Computed properties of As3Se2S2 (C2/m)

This crystal was built from Bi3Se2S2 (C2/m) by replacing Bi by As.

Method
We optimised the atoms and lattice with plane-wave r2SCAN in VASP, keeping the symmetry. For comparison we relaxed it with PBEsol (VASP).

Computing times, on virtual CPUs of a shared Intel Xeon server
Method | k-points | One run
r2SCAN (VASP) | 9×7×9 | 4.9 min on 2 CPUs
PBEsol (VASP) | 9×7×9 | 3.4 min on 1 CPU
SCAN+rVV10 (VASP) | 9×7×9 | 5 min on 2 CPUs
One run is the wall time to compute the 7-atom cell from scratch, at fixed geometry with those k-points, plus any analysis of its bands, orbitals and charges, which differs between methods.

The cell's proportions changed by 23% as it relaxed. A machine-learned potential finds that this structure, once disturbed, distorts and gains at least 72 meV per atom. The formation energy's elemental references include the S8 molecule. The density of states is a broadened average over interpolated bands, and can be 20% or more from the value at the Fermi level itself.

Properties
Property | r2SCAN | PBEsol
Formation energy (eV/atom) | 0.060 | −0.008
Volume per atom (Å³) | 24.43 | 22.86
Density of states at E_F (states/eV per atom) | 0.28 | 0.27

It has no band gap in r2SCAN. The machine-learned potential PET-OMat-S has no result, as it relaxes the crystal to another structure.

Stability
In r2SCAN it is unstable against its elements.

Structure
The crystal is monoclinic (C2/m). Its primitive cell in fractional coordinates:
a, b, c = 3.635, 6.675, 7.839 Å; α, β, γ = 111.75°, 103.41°, 90°
S 0.1519 0.4852 0.3038
S 0.8481 0.5148 0.6962
Se 0.3785 0.0214 0.757
Se 0.6215 0.9786 0.243
As 0 0 0
As 0.2412 0.2722 0.4824
As 0.7588 0.7278 0.5176